Relaxed structures: TaPd3

In TaPd3, one Ta atom in 9 was replaced by Ti or Nb. All runs used one cell of 36 atoms, in which the atoms and the lattice relaxed.

TaPd3 (I4/mmm), relaxed in r2SCAN+rVV10:
{"group": "I4/mmm", "cell": {"a": 3.88, "c": 7.979}, "sites": [["Pd", "2b", 0, 0, 0.5], ["Pd", "4d", 0, 0.5, 0.25], ["Ta", "2a", 0, 0, 0]]}

TaPd3 (I4/mmm), relaxed in HSEsol:
{"group": "I4/mmm", "cell": {"a": 3.853, "c": 7.937}, "sites": [["Pd", "2b", 0, 0, 0.5], ["Pd", "4d", 0, 0.5, 0.25], ["Ta", "2a", 0, 0, 0]]}

Ti substituting for Ta in TaPd3 (I4/mmm), 1 in 9, relaxed in r2SCAN:
{"group": "I4/mmm", "cell": {"a": 11.684, "c": 7.987}, "sites": [["Pd", "2b", 0, 0, 0.5], ["Pd", "4d", 0, 0.5, 0.25], ["Pd", "8h", 0.1668, 0.1668, 0], ["Pd", "8j", 0, 0.3336, 0.5], ["Pd", "16k", 0.1667, 0.3333, 0.25], ["Pd", "16n", 0, 0.1666, 0.2505], ["Ta", "8h", 0.1669, 0.1669, 0.5], ["Ta", "8i", 0, 0.3325, 0], ["Ti", "2a", 0, 0, 0]]}

Ti substituting for Ta in TaPd3 (I4/mmm), 1 in 9, relaxed in PBEsol:
{"group": "I4/mmm", "cell": {"a": 11.622, "c": 7.937}, "sites": [["Pd", "2b", 0, 0, 0.5], ["Pd", "4d", 0, 0.5, 0.25], ["Pd", "8h", 0.1667, 0.1667, 0], ["Pd", "8j", 0, 0.3336, 0.5], ["Pd", "16k", 0.1667, 0.3333, 0.25], ["Pd", "16n", 0, 0.1665, 0.2503], ["Ta", "8h", 0.1669, 0.1669, 0.5], ["Ta", "8i", 0, 0.3325, 0], ["Ti", "2a", 0, 0, 0]]}

Ti substituting for Ta in TaPd3 (I4/mmm), 1 in 9, relaxed in r2SCAN+rVV10:
{"group": "I4/mmm", "cell": {"a": 11.641, "c": 7.958}, "sites": [["Pd", "2b", 0, 0, 0.5], ["Pd", "4d", 0, 0.5, 0.25], ["Pd", "8h", 0.1667, 0.1667, 0], ["Pd", "8j", 0, 0.3336, 0.5], ["Pd", "16k", 0.1667, 0.3333, 0.25], ["Pd", "16n", 0, 0.1665, 0.2504], ["Ta", "8h", 0.1669, 0.1669, 0.5], ["Ta", "8i", 0, 0.3325, 0], ["Ti", "2a", 0, 0, 0]]}

Ti substituting for Ta in TaPd3 (I4/mmm), 1 in 9, relaxed in HSE06:
{"group": "I4/mmm", "cell": {"a": 11.657, "c": 7.982}, "sites": [["Pd", "2b", 0, 0, 0.5], ["Pd", "4d", 0, 0.5, 0.25], ["Pd", "8h", 0.167, 0.167, 0], ["Pd", "8j", 0, 0.3336, 0.5], ["Pd", "16k", 0.1667, 0.3333, 0.25], ["Pd", "16n", 0, 0.1665, 0.2503], ["Ta", "8h", 0.1669, 0.1669, 0.5], ["Ta", "8i", 0, 0.3325, 0], ["Ti", "2a", 0, 0, 0]]}

Ti substituting for Ta in TaPd3 (I4/mmm), 1 in 9, relaxed in HSEsol:
{"group": "I4/mmm", "cell": {"a": 11.559, "c": 7.917}, "sites": [["Pd", "2b", 0, 0, 0.5], ["Pd", "4d", 0, 0.5, 0.25], ["Pd", "8h", 0.1669, 0.1669, 0], ["Pd", "8j", 0, 0.3336, 0.5], ["Pd", "16k", 0.1667, 0.3333, 0.25], ["Pd", "16n", 0, 0.1664, 0.2502], ["Ta", "8h", 0.1668, 0.1668, 0.5], ["Ta", "8i", 0, 0.3324, 0], ["Ti", "2a", 0, 0, 0]]}

Nb substituting for Ta in TaPd3 (I4/mmm), 1 in 9, relaxed in r2SCAN:
{"group": "I4/mmm", "cell": {"a": 11.685, "c": 8.011}, "sites": [["Nb", "2a", 0, 0, 0], ["Pd", "2b", 0, 0, 0.5], ["Pd", "4d", 0, 0.5, 0.25], ["Pd", "8h", 0.167, 0.167, 0], ["Pd", "8j", 0, 0.3336, 0.5], ["Pd", "16k", 0.1666, 0.3334, 0.25], ["Pd", "16n", 0, 0.1669, 0.2507], ["Ta", "8h", 0.1667, 0.1667, 0.5], ["Ta", "8i", 0, 0.3332, 0]]}

Nb substituting for Ta in TaPd3 (I4/mmm), 1 in 9, relaxed in PBEsol:
{"group": "I4/mmm", "cell": {"a": 11.624, "c": 7.959}, "sites": [["Nb", "2a", 0, 0, 0], ["Pd", "2b", 0, 0, 0.5], ["Pd", "4d", 0, 0.5, 0.25], ["Pd", "8h", 0.1669, 0.1669, 0], ["Pd", "8j", 0, 0.3335, 0.5], ["Pd", "16k", 0.1666, 0.3334, 0.25], ["Pd", "16n", 0, 0.1668, 0.2506], ["Ta", "8h", 0.1667, 0.1667, 0.5], ["Ta", "8i", 0, 0.3331, 0]]}

Nb substituting for Ta in TaPd3 (I4/mmm), 1 in 9, relaxed in r2SCAN+rVV10:
{"group": "I4/mmm", "cell": {"a": 11.644, "c": 7.98}, "sites": [["Nb", "2a", 0, 0, 0], ["Pd", "2b", 0, 0, 0.5], ["Pd", "4d", 0, 0.5, 0.25], ["Pd", "8h", 0.167, 0.167, 0], ["Pd", "8j", 0, 0.3336, 0.5], ["Pd", "16k", 0.1666, 0.3334, 0.25], ["Pd", "16n", 0, 0.1669, 0.2507], ["Ta", "8h", 0.1667, 0.1667, 0.5], ["Ta", "8i", 0, 0.3332, 0]]}

Nb substituting for Ta in TaPd3 (I4/mmm), 1 in 9, relaxed in HSE06:
{"group": "I4/mmm", "cell": {"a": 11.657, "c": 8.003}, "sites": [["Nb", "2a", 0, 0, 0], ["Pd", "2b", 0, 0, 0.5], ["Pd", "4d", 0, 0.5, 0.25], ["Pd", "8h", 0.1669, 0.1669, 0], ["Pd", "8j", 0, 0.3335, 0.5], ["Pd", "16k", 0.1666, 0.3334, 0.25], ["Pd", "16n", 0, 0.1668, 0.2505], ["Ta", "8h", 0.1667, 0.1667, 0.5], ["Ta", "8i", 0, 0.3332, 0]]}

Nb substituting for Ta in TaPd3 (I4/mmm), 1 in 9, relaxed in HSEsol:
{"group": "I4/mmm", "cell": {"a": 11.561, "c": 7.937}, "sites": [["Nb", "2a", 0, 0, 0], ["Pd", "2b", 0, 0, 0.5], ["Pd", "4d", 0, 0.5, 0.25], ["Pd", "8h", 0.1669, 0.1669, 0], ["Pd", "8j", 0, 0.3335, 0.5], ["Pd", "16k", 0.1666, 0.3334, 0.25], ["Pd", "16n", 0, 0.1668, 0.2505], ["Ta", "8h", 0.1667, 0.1667, 0.5], ["Ta", "8i", 0, 0.3332, 0]]}
